Relaxed structures: La3TiAl2O9

One point defect at a time was put into La3TiAl2O9: Al vacancy; La vacancy (site 2 of 2). The perfect cell has 30 atoms. Its lattice was held, and the atoms relaxed.

A neutral Al vacancy in La3TiAl2O9 (Cmmm), 30-atom cell, spin-polarized, relaxed in r2SCAN:
29
Lattice="5.4097 0 3.8671 -5.4097 0 3.8671 2.7049 -8.1341 0" pbc="T T T"
O -0.045 -5.442 1.802
La 2.804 -5.309 1.826
O 2.712 -2.731 1.94
O 0.021 -0.046 1.943
La 0.047 -7.897 2.038
La -0.02 -2.946 2.017
Ti 2.719 -8.119 3.867
O 4.265 -6.999 3.867
O -1.323 -6.939 3.867
O 1.605 -6.674 3.867
O 6.873 -6.693 3.867
Al 5.443 -5.411 3.867
O 3.999 -4.1 3.867
O 6.751 -4.06 3.867
O -1.446 -3.927 3.867
O 1.335 -3.931 3.867
Al -2.76 -2.665 3.867
Al 2.75 -2.686 3.867
O 1.168 -1.663 3.867
O -4.172 -1.487 3.867
O 3.875 -1.259 3.867
O -1.546 -1.188 3.867
Ti 5.407 -0.084 3.867
La 0.047 -7.897 5.696
La -0.02 -2.946 5.717
O 2.712 -2.731 5.794
O 0.021 -0.046 5.791
O -0.045 -5.442 5.932
La 2.804 -5.309 5.908

A neutral Al vacancy in La3TiAl2O9 (Cmmm), 30-atom cell, spin-polarized, relaxed in PBEsol:
29
Lattice="5.3942 0 3.8344 -5.3942 0 3.8344 2.6971 -8.0956 0" pbc="T T T"
O -0.026 -5.404 1.811
La 2.744 -5.306 1.892
O 2.688 -2.722 1.921
O 0.002 -0.019 1.926
La 0.046 -7.846 2.018
La 0.036 -2.977 2.038
O -1.329 -6.923 3.834
O 4.156 -6.834 3.834
O 1.495 -6.705 3.834
O 6.821 -6.669 3.834
Al 5.438 -5.376 3.834
O -3.967 -4.096 3.834
O 1.512 -4.081 3.834
O 4.116 -3.975 3.834
O -1.36 -3.875 3.834
Al -2.745 -2.656 3.834
Al 2.729 -2.661 3.834
O 1.147 -1.579 3.834
O -4.229 -1.544 3.834
O -1.584 -1.164 3.834
O 3.784 -1.175 3.834
Ti 5.375 -0.096 3.834
Ti 0.026 -0.018 3.834
La 0.036 -2.977 5.631
La 0.046 -7.846 5.651
O 2.688 -2.722 5.748
O 0.002 -0.019 5.743
La 2.744 -5.306 5.777
O -0.026 -5.404 5.857

A neutral La vacancy (site 2 of 2) in La3TiAl2O9 (Cmmm), 30-atom cell, spin-polarized, relaxed in r2SCAN:
29
Lattice="5.4097 0 3.8671 -5.4097 0 3.8671 2.7049 -8.1341 0" pbc="T T T"
Ti 2.703 -8.07 0.02
O -0.086 -5.402 1.934
La 0.103 -2.849 1.934
O 2.675 -2.587 1.934
O 0.037 -0.139 1.934
La -2.696 -0.013 1.934
Ti 2.703 -8.07 3.847
O -1.29 -6.814 3.794
O 6.699 -6.812 3.826
O -1.308 -4.023 3.813
O -4.033 -1.368 3.8
O 1.289 -6.812 3.908
O 4.12 -6.814 3.94
Al 0.002 -5.402 3.863
Al 5.412 -5.402 3.871
O 1.309 -4.021 3.948
O 4.101 -4.023 3.921
Al -2.705 -2.757 3.881
Al 2.704 -2.757 3.853
O -1.381 -1.364 3.872
O 1.377 -1.368 3.934
O 4.028 -1.364 3.862
La -0.015 -8.083 5.801
O 0.088 -5.434 5.801
La 2.709 -5.3 5.801
La -0.103 -2.834 5.801
O 2.744 -2.729 5.801
O -0.036 0 5.801
O 1.309 -4.021 7.654

A neutral La vacancy (site 2 of 2) in La3TiAl2O9 (Cmmm), 30-atom cell, spin-polarized, relaxed in PBEsol (doubtful):
29
Lattice="5.3942 0 3.8344 -5.3942 0 3.8344 2.6971 -8.0956 0" pbc="T T T"
Ti 2.696 -8.034 0.02
O -0.1 -5.375 1.917
La 0.091 -2.836 1.917
O 2.649 -2.554 1.917
O 0.059 -0.171 1.917
La -2.694 -0.013 1.917
O -4.027 -1.363 3.734
Ti 2.696 -8.034 3.815
O -1.285 -6.786 3.768
O 6.681 -6.782 3.81
Al 0.002 -5.376 3.832
Al 5.396 -5.376 3.837
O -1.301 -3.999 3.79
Al -2.699 -2.743 3.849
Al 2.696 -2.743 3.82
O -1.381 -1.352 3.844
O 4.014 -1.352 3.824
O 1.286 -6.782 3.859
O 4.109 -6.786 3.901
O 1.304 -3.999 3.92
O 4.094 -3.999 3.879
O 1.367 -1.363 3.935
O 2.649 -8.082 5.752
La -0.007 -8.043 5.752
O 0.097 -5.42 5.752
La 2.703 -5.273 5.752
La -0.095 -2.817 5.752
O 2.757 -2.722 5.752
O 1.304 -3.999 7.583
